Relaxed structures: Cu2GaAlTe4

One point defect at a time was put into Cu2GaAlTe4: Al vacancy; Cu-on-Al antisite; Te vacancy. The perfect cell has 32 atoms. Its lattice was held, and the atoms relaxed.

Cu2GaAlTe4 (I-42m), relaxed in r2SCAN+D4:
{"group": "I-42m", "cell": {"a": 5.983, "c": 12.067}, "sites": [["Al", "2b", 0, 0, 0.5], ["Cu", "4d", 0, 0.5, 0.25], ["Ga", "2a", 0, 0, 0], ["Te", "8i", 0.2496, 0.2496, 0.6312]]}

A neutral Al vacancy in Cu2GaAlTe4 (I-42m), 32-atom cell, relaxed in r2SCAN:
{"group": "I-4m2", "cell": {"a": 8.5, "c": 24.212}, "sites": [["Al", "2b", 0, 0, 0.5], ["Al", "2c", 0, 0.5, 0.25], ["Al", "2d", 0, 0.5, 0.75], ["Cu", "16j", 0.2416, 0.251, 0.1224], ["Ga", "4e", 0, 0, 0.2501], ["Ga", "4f", 0, 0.5, 0.0065], ["Te", "8i", 0, 0.2358, 0.0611], ["Te", "8i", 0, 0.2506, 0.8164], ["Te", "8i", 0, 0.251, 0.3169], ["Te", "8i", 0, 0.2528, 0.5646]]}

A neutral Al vacancy in Cu2GaAlTe4 (I-42m), 32-atom cell, relaxed in PBEsol:
{"group": "I-4m2", "cell": {"a": 8.458, "c": 23.973}, "sites": [["Al", "2b", 0, 0, 0.5], ["Al", "2c", 0, 0.5, 0.25], ["Al", "2d", 0, 0.5, 0.75], ["Cu", "16j", 0.2407, 0.25, 0.1221], ["Ga", "4e", 0, 0, 0.251], ["Ga", "4f", 0, 0.5, 0.0066], ["Te", "8i", 0, 0.2313, 0.06], ["Te", "8i", 0, 0.2496, 0.8171], ["Te", "8i", 0, 0.2518, 0.3185], ["Te", "8i", 0, 0.2535, 0.5655]]}

A neutral Al vacancy in Cu2GaAlTe4 (I-42m), 32-atom cell, relaxed in r2SCAN+D4:
{"group": "I-4m2", "cell": {"a": 8.462, "c": 24.134}, "sites": [["Al", "2b", 0, 0, 0.5], ["Al", "2c", 0, 0.5, 0.25], ["Al", "2d", 0, 0.5, 0.75], ["Cu", "16j", 0.2409, 0.2507, 0.1222], ["Ga", "4e", 0, 0, 0.2504], ["Ga", "4f", 0, 0.5, 0.0065], ["Te", "8i", 0, 0.2339, 0.0603], ["Te", "8i", 0, 0.2502, 0.8164], ["Te", "8i", 0, 0.2513, 0.3171], ["Te", "8i", 0, 0.253, 0.5647]]}

A neutral Cu-on-Al antisite in Cu2GaAlTe4 (I-42m), 32-atom cell, relaxed in r2SCAN:
{"group": "I-4m2", "cell": {"a": 8.5, "c": 24.212}, "sites": [["Al", "2b", 0, 0, 0.5], ["Al", "2c", 0, 0.5, 0.25], ["Al", "2d", 0, 0.5, 0.75], ["Cu", "2a", 0, 0, 0], ["Cu", "16j", 0.246, 0.2511, 0.1237], ["Ga", "4e", 0, 0, 0.2495], ["Ga", "4f", 0, 0.5, 0.0038], ["Te", "8i", 0, 0.2417, 0.0639], ["Te", "8i", 0, 0.2499, 0.3158], ["Te", "8i", 0, 0.2511, 0.8165], ["Te", "8i", 0, 0.2514, 0.5649]]}

A neutral Cu-on-Al antisite in Cu2GaAlTe4 (I-42m), 32-atom cell, relaxed in PBEsol:
{"group": "I-4m2", "cell": {"a": 8.458, "c": 23.973}, "sites": [["Al", "2b", 0, 0, 0.5], ["Al", "2c", 0, 0.5, 0.25], ["Al", "2d", 0, 0.5, 0.75], ["Cu", "2a", 0, 0, 0], ["Cu", "16j", 0.2461, 0.2508, 0.1238], ["Ga", "4e", 0, 0, 0.2497], ["Ga", "4f", 0, 0.5, 0.0038], ["Te", "8i", 0, 0.2401, 0.0642], ["Te", "8i", 0, 0.2499, 0.3168], ["Te", "8i", 0, 0.2507, 0.8173], ["Te", "8i", 0, 0.2518, 0.5657]]}

A neutral Cu-on-Al antisite in Cu2GaAlTe4 (I-42m), 32-atom cell, relaxed in r2SCAN+D4:
{"group": "I-4m2", "cell": {"a": 8.462, "c": 24.134}, "sites": [["Al", "2b", 0, 0, 0.5], ["Al", "2c", 0, 0.5, 0.25], ["Al", "2d", 0, 0.5, 0.75], ["Cu", "2a", 0, 0, 0], ["Cu", "16j", 0.246, 0.2511, 0.1237], ["Ga", "4e", 0, 0, 0.2495], ["Ga", "4f", 0, 0.5, 0.0037], ["Te", "8i", 0, 0.2416, 0.0639], ["Te", "8i", 0, 0.2498, 0.3158], ["Te", "8i", 0, 0.251, 0.8165], ["Te", "8i", 0, 0.2515, 0.5649]]}

A neutral Te vacancy in Cu2GaAlTe4 (I-42m), 32-atom cell, relaxed in r2SCAN:
31
Lattice="-6.0104 -6.0104 0 6.0104 -6.0104 0 0 6.0104 12.1061" pbc="T T T"
Ga 0.059 -6.069 0.021
Te -1.43 -7.627 1.61
Te 1.617 -4.581 1.61
Te -4.505 -4.488 1.557
Te -1.523 -1.505 1.557
Cu -2.604 -5.682 2.637
Cu -0.329 -3.406 2.637
Cu 0.021 -9.127 3.159
Cu 3.117 -6.031 3.159
Te 1.482 -7.492 4.486
Te 4.669 -4.669 4.61
Te -1.515 -4.496 4.566
Al -0.002 -6.008 6.127
Ga -3.061 -2.949 6.11
Al 0.139 -0.139 6.088
Ga 2.061 -2.061 6.361
Te 1.571 -4.475 7.57
Te 4.475 -1.571 7.57
Te -1.496 -1.518 7.685
Te 1.518 1.496 7.685
Cu 0.03 -3.064 9.05
Cu 3.064 -0.03 9.05
Cu -2.985 0.022 9.088
Cu -0.022 2.985 9.088
Te -1.485 -4.526 10.527
Te -4.499 -1.512 10.481
Te 1.532 -1.532 10.487
Te -1.459 1.459 10.542
Al -2.995 -3.016 12.083
Ga -5.987 -0.023 12.09
Al -2.979 2.979 12.069

A neutral Te vacancy in Cu2GaAlTe4 (I-42m), 32-atom cell, relaxed in PBEsol:
31
Lattice="-5.9806 -5.9806 0 5.9806 -5.9806 0 0 5.9806 11.9867" pbc="T T T"
Ga 0.069 -6.05 0.018
Te -1.417 -7.593 1.604
Te 1.613 -4.563 1.604
Te -4.499 -4.462 1.57
Te -1.519 -1.482 1.57
Cu -2.569 -5.632 2.583
Cu -0.349 -3.412 2.583
Cu 0.002 -9.081 3.14
Cu 3.1 -5.983 3.14
Te 1.474 -7.454 4.415
Te -1.506 -4.475 4.519
Te 4.592 -4.592 4.595
Ga -3.05 -2.93 6.05
Al 0.125 -0.125 6.014
Al 0.004 -5.985 6.076
Ga 2.028 -2.028 6.337
Te 1.595 -4.465 7.503
Te 4.465 -1.595 7.503
Te -1.483 -1.51 7.625
Te 1.51 1.483 7.625
Cu 0.048 -3.055 8.94
Cu 3.055 -0.048 8.94
Cu -2.959 0.015 9.01
Cu -0.015 2.959 9.01
Te -1.473 -4.507 10.383
Te -4.48 -1.501 10.353
Te 1.532 -1.532 10.354
Te -1.448 1.448 10.432
Al -2.977 -3.004 11.949
Ga -5.962 -0.018 11.967
Al -2.964 2.964 11.964

A neutral Te vacancy in Cu2GaAlTe4 (I-42m), 32-atom cell, relaxed in r2SCAN+D4:
31
Lattice="-5.9833 -5.9833 0 5.9833 -5.9833 0 0 5.9833 12.0668" pbc="T T T"
Ga 0.058 -6.041 0.028
Te -1.43 -7.594 1.608
Te 1.611 -4.554 1.608
Te -4.493 -4.471 1.561
Te -1.512 -1.49 1.561
Cu -2.609 -5.67 2.65
Cu -0.314 -3.374 2.65
Cu 0.011 -9.085 3.152
Cu 3.102 -5.994 3.152
Te 1.476 -7.46 4.47
Te 4.626 -4.626 4.613
Te -1.507 -4.476 4.557
Al 0.145 -0.145 6.045
Al 0.002 -5.985 6.111
Ga -3.047 -2.936 6.094
Ga 2.069 -2.069 6.282
Te 1.571 -4.449 7.539
Te 4.449 -1.571 7.539
Te -1.48 -1.51 7.656
Te 1.51 1.48 7.656
Cu 0.035 -3.052 9.023
Cu 3.052 -0.035 9.023
Cu -2.966 0.025 9.052
Cu -0.025 2.966 9.052
Te -4.48 -1.503 10.434
Te -1.477 -4.506 10.488
Te 1.526 -1.526 10.46
Te -1.453 1.453 10.515
Al -2.984 -3 12.037
Ga -5.96 -0.023 12.048
Al -2.966 2.966 12.043
